Relaxed structures: NbMo2CN2

Shear strain was applied to NbMo2CN2 between [0001] and [11-20]. The strain is the decrease of the right angle between them, in hundredths of a radian. Only the atoms relaxed in the strained cells.

NbMo2CN2 (P3m1), +1.5% shear strain between [0001] and [11-20], relaxed in PBE:
6
Lattice="0.011 1.4614 -2.5313 0.011 1.4614 2.5313 8.5504 0.0641 0" pbc="T T T"
N 2.839 0.024 -0.001
C 5.62 0.044 0
N 0.107 2.919 0
Mo 1.455 1.468 0.844
Mo 4.276 1.502 0.844
Nb 7.135 1.511 0.844

NbMo2CN2 (P3m1), +3% shear strain between [0001] and [11-20], relaxed in PBE:
6
Lattice="0.0219 1.4614 -2.5313 0.0219 1.4614 2.5313 8.5504 0.1282 0" pbc="T T T"
N 2.839 0.047 -0.002
C 5.62 0.088 0
N 0.129 2.916 -0.001
Mo 1.465 1.474 0.845
Mo 4.287 1.542 0.844
Nb 7.146 1.561 0.845

NbMo2CN2 (P3m1), +4.5% shear strain between [0001] and [11-20], relaxed in PBE:
6
Lattice="0.0329 1.4614 -2.5313 0.0329 1.4614 2.5313 8.5504 0.1923 0" pbc="T T T"
N 2.84 0.071 -0.005
C 5.619 0.131 0
N 0.15 2.913 -0.002
Mo 1.476 1.48 0.846
Mo 4.299 1.582 0.845
Nb 7.156 1.61 0.847
